Relaxed structures: LiHg3

The outermost plane of Hg on both faces of a (0001) film of LiHg3 was replaced by Cu, Zn or Au. The film has 12 atoms in its cell. They relaxed, at the in-plane lattice that an earlier step gave it.

A (0001) film of LiHg3, about 7 Å thick, relaxed in PBEsol (VASP):
12
Lattice="6.2224 0 0 -3.1112 5.3887 0 0 0 17.8214" pbc="T T F"
Hg 0 1.815 6.327
Hg -1.539 4.481 6.327
Hg 1.539 4.481 6.327
Li 3.111 1.796 6.52
Hg 1.577 0.91 8.911
Hg 4.646 0.91 8.911
Li 0 3.592 8.911
Hg 3.111 3.568 8.911
Li 3.111 1.796 11.301
Hg 0 1.815 11.494
Hg -1.539 4.481 11.494
Hg 1.539 4.481 11.494

A (0001) film of LiHg3, about 7 Å thick, relaxed in AM05 (SIESTA):
12
Lattice="6.2224 0 0 -3.1112 5.3887 0 0 0 17.8214" pbc="T T F"
Hg 0 1.832 6.529
Hg -1.524 4.473 6.529
Hg 1.524 4.473 6.529
Li 3.111 1.796 6.667
Hg 1.574 0.909 8.911
Hg 4.648 0.909 8.911
Li 0 3.592 8.911
Hg 3.111 3.571 8.911
Li 3.111 1.796 11.155
Hg 0 1.832 11.292
Hg -1.524 4.473 11.292
Hg 1.524 4.473 11.292

A (0001) film of LiHg3, about 7 Å thick, with Cu for the outermost Hg, relaxed in PBEsol (VASP):
12
Lattice="6.2224 0 0 -3.1112 5.3887 0 0 0 18.1677" pbc="T T F"
Li 3.111 1.796 6.895
Cu 0 2.17 7.212
Cu -1.232 4.304 7.212
Cu 1.232 4.304 7.212
Hg 1.529 0.883 9.084
Hg 4.693 0.883 9.084
Li 0 3.592 9.084
Hg 3.111 3.623 9.084
Cu 0 2.17 10.955
Cu -1.232 4.304 10.955
Cu 1.232 4.304 10.955
Li 3.111 1.796 11.273

A (0001) film of LiHg3, about 7 Å thick, with Cu for the outermost Hg, relaxed in AM05 (SIESTA):
12
Lattice="6.2224 0 0 -3.1112 5.3887 0 0 0 18.1677" pbc="T T F"
Li 3.111 1.796 6.944
Cu 0 2.149 7.207
Cu -1.25 4.314 7.207
Cu 1.25 4.314 7.207
Hg 1.531 0.884 9.084
Hg 4.691 0.884 9.084
Li 0 3.592 9.084
Hg 3.111 3.62 9.084
Cu 0 2.149 10.961
Cu -1.25 4.314 10.961
Cu 1.25 4.314 10.961
Li 3.111 1.796 11.224

A (0001) film of LiHg3, about 7 Å thick, with Zn for the outermost Hg, relaxed in PBEsol (VASP):
12
Lattice="6.2224 0 0 -3.1112 5.3887 0 0 0 18.1677" pbc="T T F"
Li 3.111 1.796 6.829
Zn 0 1.877 6.962
Zn -1.486 4.45 6.962
Zn 1.486 4.45 6.962
Hg 1.577 0.911 9.084
Hg 4.645 0.911 9.084
Li 0 3.592 9.084
Hg 3.111 3.567 9.084
Zn 0 1.877 11.206
Zn -1.486 4.45 11.206
Zn 1.486 4.45 11.206
Li 3.111 1.796 11.339

A (0001) film of LiHg3, about 7 Å thick, with Zn for the outermost Hg, relaxed in AM05 (SIESTA):
12
Lattice="6.2224 0 0 -3.1112 5.3887 0 0 0 18.1677" pbc="T T F"
Li 3.111 1.796 6.92
Zn 0 1.874 7.018
Zn -1.488 4.452 7.018
Zn 1.488 4.452 7.018
Hg 1.582 0.913 9.084
Hg 4.64 0.913 9.084
Li 0 3.592 9.084
Hg 3.111 3.562 9.084
Zn 0 1.874 11.15
Zn -1.488 4.452 11.15
Zn 1.488 4.452 11.15
Li 3.111 1.796 11.248

A (0001) film of LiHg3, about 7 Å thick, with Au for the outermost Hg, relaxed in PBEsol (VASP):
12
Lattice="6.2224 0 0 -3.1112 5.3887 0 0 0 18.1677" pbc="T T F"
Li 3.111 1.796 6.671
Au 0 1.957 6.962
Au -1.416 4.41 6.962
Au 1.416 4.41 6.962
Hg 1.619 0.935 9.084
Hg 4.603 0.935 9.084
Hg 3.111 3.519 9.084
Li 0 3.592 9.084
Au 0 1.957 11.206
Au -1.416 4.41 11.206
Au 1.416 4.41 11.206
Li 3.111 1.796 11.497

A (0001) film of LiHg3, about 7 Å thick, with Au for the outermost Hg, relaxed in AM05 (SIESTA):
12
Lattice="6.2224 0 0 -3.1112 5.3887 0 0 0 18.1677" pbc="T T F"
Li 3.111 1.796 6.738
Au 0 1.912 6.947
Au -1.456 4.433 6.947
Au 1.456 4.433 6.947
Hg 1.635 0.944 9.084
Hg 4.587 0.944 9.084
Hg 3.111 3.501 9.084
Li 0 3.592 9.084
Au 0 1.912 11.22
Au -1.456 4.433 11.22
Au 1.456 4.433 11.22
Li 3.111 1.796 11.43
